Relaxed structures: YNi4As2

One point defect at a time was put into YNi4As2: As vacancy; Ni-on-As antisite; Y vacancy. The perfect cell has 28 atoms. Its lattice was held, and the atoms relaxed.

YNi4As2 (P42/mnm), relaxed in r2SCAN:
{"group": "P4_2/mnm", "cell": {"a": 7.213, "c": 3.732}, "sites": [["As", "4f", 0.2188, 0.7812, 0.5], ["Ni", "8i", 0.0873, 0.3463, 0.5], ["Y", "2a", 0, 0, 0]]}

YNi4As2 (P42/mnm), relaxed in PBEsol:
{"group": "P4_2/mnm", "cell": {"a": 7.148, "c": 3.727}, "sites": [["As", "4f", 0.2184, 0.7816, 0.5], ["Ni", "8i", 0.0885, 0.3467, 0.5], ["Y", "2a", 0, 0, 0]]}

A neutral As vacancy in YNi4As2 (P42/mnm), 28-atom cell, relaxed in r2SCAN:
{"group": "Imm2", "cell": {"a": 7.465, "b": 10.201, "c": 10.201}, "sites": [["As", "2a", 0, 0, 0.7293], ["As", "2b", 0, 0.5, 0.2117], ["As", "2b", 0, 0.5, 0.7776], ["As", "8e", 0.2487, 0.2814, 0.4993], ["Ni", "4d", 0, 0.2076, 0.6244], ["Ni", "4d", 0, 0.2108, 0.3658], ["Ni", "4d", 0, 0.2787, 0.1323], ["Ni", "4d", 0, 0.2795, 0.872], ["Ni", "8e", 0.2471, 0.3682, 0.7184], ["Ni", "8e", 0.2492, 0.3707, 0.2824], ["Y", "2a", 0, 0, 0.0394], ["Y", "2b", 0, 0.5, 0.4956], ["Y", "4c", 0.241, 0, 0.4877]]}

A neutral As vacancy in YNi4As2 (P42/mnm), 28-atom cell, relaxed in PBEsol:
{"group": "Imm2", "cell": {"a": 7.455, "b": 10.109, "c": 10.109}, "sites": [["As", "2a", 0, 0, 0.7287], ["As", "2b", 0, 0.5, 0.2115], ["As", "2b", 0, 0.5, 0.7784], ["As", "8e", 0.2486, 0.2817, 0.4996], ["Ni", "4d", 0, 0.21, 0.6251], ["Ni", "4d", 0, 0.2116, 0.3665], ["Ni", "4d", 0, 0.2789, 0.1313], ["Ni", "4d", 0, 0.2792, 0.872], ["Ni", "8e", 0.2487, 0.3711, 0.2819], ["Ni", "8e", 0.2488, 0.3693, 0.719], ["Y", "2a", 0, 0, 0.0351], ["Y", "2b", 0, 0.5, 0.4959], ["Y", "4c", 0.241, 0, 0.4885]]}

A neutral Ni-on-As antisite in YNi4As2 (P42/mnm), 28-atom cell, relaxed in r2SCAN:
{"group": "Imm2", "cell": {"a": 7.465, "b": 10.201, "c": 10.201}, "sites": [["As", "2a", 0, 0, 0.723], ["As", "2b", 0, 0.5, 0.2134], ["As", "2b", 0, 0.5, 0.78], ["As", "8e", 0.2489, 0.2816, 0.5006], ["Ni", "2a", 0, 0, 0.2765], ["Ni", "4d", 0, 0.2124, 0.6282], ["Ni", "4d", 0, 0.2144, 0.3695], ["Ni", "4d", 0, 0.2772, 0.1337], ["Ni", "4d", 0, 0.2802, 0.873], ["Ni", "8e", 0.2463, 0.3692, 0.7182], ["Ni", "8e", 0.2494, 0.3709, 0.2831], ["Y", "2a", 0, 0, 0.012], ["Y", "2b", 0, 0.5, 0.497], ["Y", "4c", 0.2426, 0, 0.4908]]}

A neutral Ni-on-As antisite in YNi4As2 (P42/mnm), 28-atom cell, relaxed in PBEsol:
{"group": "Imm2", "cell": {"a": 7.455, "b": 10.109, "c": 10.109}, "sites": [["As", "2a", 0, 0, 0.7226], ["As", "2b", 0, 0.5, 0.2132], ["As", "2b", 0, 0.5, 0.7809], ["As", "8e", 0.2489, 0.2819, 0.5006], ["Ni", "2a", 0, 0, 0.277], ["Ni", "4d", 0, 0.2138, 0.6281], ["Ni", "4d", 0, 0.2156, 0.3698], ["Ni", "4d", 0, 0.2774, 0.1328], ["Ni", "4d", 0, 0.2798, 0.8732], ["Ni", "8e", 0.2463, 0.3697, 0.7186], ["Ni", "8e", 0.2493, 0.3713, 0.2824], ["Y", "2a", 0, 0, 0.0114], ["Y", "2b", 0, 0.5, 0.4974], ["Y", "4c", 0.2426, 0, 0.4915]]}

A neutral Y vacancy in YNi4As2 (P42/mnm), 28-atom cell, relaxed in r2SCAN:
{"group": "Immm", "cell": {"a": 7.465, "b": 10.201, "c": 10.201}, "sites": [["As", "4i", 0, 0, 0.2622], ["As", "4j", 0, 0.5, 0.2177], ["As", "8n", 0.2469, 0.2147, 0], ["Ni", "8l", 0, 0.2098, 0.3723], ["Ni", "8l", 0, 0.2805, 0.1299], ["Ni", "16o", 0.2481, 0.3696, 0.2838], ["Y", "2b", 0, 0.5, 0.5], ["Y", "4f", 0.2454, 0, 0.5]]}

A neutral Y vacancy in YNi4As2 (P42/mnm), 28-atom cell, relaxed in PBEsol:
{"group": "Immm", "cell": {"a": 7.455, "b": 10.109, "c": 10.109}, "sites": [["As", "4g", 0, 0.2619, 0], ["As", "4h", 0, 0.2169, 0.5], ["As", "8m", 0.2466, 0, 0.2137], ["Ni", "8l", 0, 0.1295, 0.28], ["Ni", "8l", 0, 0.3725, 0.2112], ["Ni", "16o", 0.2476, 0.2827, 0.3701], ["Y", "2b", 0, 0.5, 0.5], ["Y", "4f", 0.2452, 0.5, 0]]}
